Nb4InC2S (P-6m2)

This crystal was built from Nb4InC2Se (P-6m2) by replacing Se by S.

Our DFT code relaxed the cell in r2SCAN, with our DFT code's soft PAW datasets, plane waves to 500 eV, Gaussian smearing of 0.1 eV. A copy was also relaxed with PBEsol (our DFT code).

Computing times, on virtual CPUs of a shared AMD EPYC server
Method | k-points | One run
r2SCAN (our DFT code) | 14×14×3 | 56 s on 1 CPU
PBEsol (our DFT code) | 14×14×3 | 33 s on 1 CPU
r2SCAN-L (VASP) | 14×14×3 | not given
rSCAN (VASP) | 14×14×3 | not given
HSE06 (our DFT code) | 11×11×3 | 44 s on 6 CPUs
One run is the wall time to compute the 8-atom cell from scratch, at fixed geometry with those k-points, plus any analysis of its bands, orbitals and charges, which differs between methods.

The formation energy's elemental references include diamond-cubic C and the S8 molecule. The resistivity is only the part that phonons cause in a perfect, ordered crystal, by the Boltzmann equation with harmonic phonons and no thermal expansion. In tests, half of 74 compounds measured 1.1 to 2 times r2SCAN's value, or 1.2 to 2.1 times PBEsol's, in part from their defects. A quarter measured more, carbides often several times as much, and a few about a third less than was computed. The mean over directions is the inverse of the mean conductivity, and is near a polycrystal's value.

The crystal is hexagonal (P-6m2). Its primitive cell in fractional coordinates:
a, b, c = 3.252, 3.252, 12.947 Å; α, β, γ = 90°, 90°, 120°
C 0.6667 0.3333 0.271
C 0.6667 0.3333 0.729
S 0.3333 0.6667 0.5
Nb 0 0 0.3623
Nb 0 0 0.6377
Nb 0.3333 0.6667 0.1856
Nb 0.3333 0.6667 0.8144
In 0 0 0

Method | Formation energy (eV/atom) | Volume per atom (Å³) | Resistivity from phonons at 300 K (mean over directions), in μΩ cm | Bulk modulus (GPa)
r2SCAN | −0.773 | 14.82 | 27.5 | n/a
PBEsol | −0.744 | 14.42 | 20.6 | 189

It has no band gap in r2SCAN, and the states at the Fermi level are mainly Nb d. It has none in HSE06 either.

At 0 K, r2SCAN finds no imaginary vibration in a supercell of 400 atoms.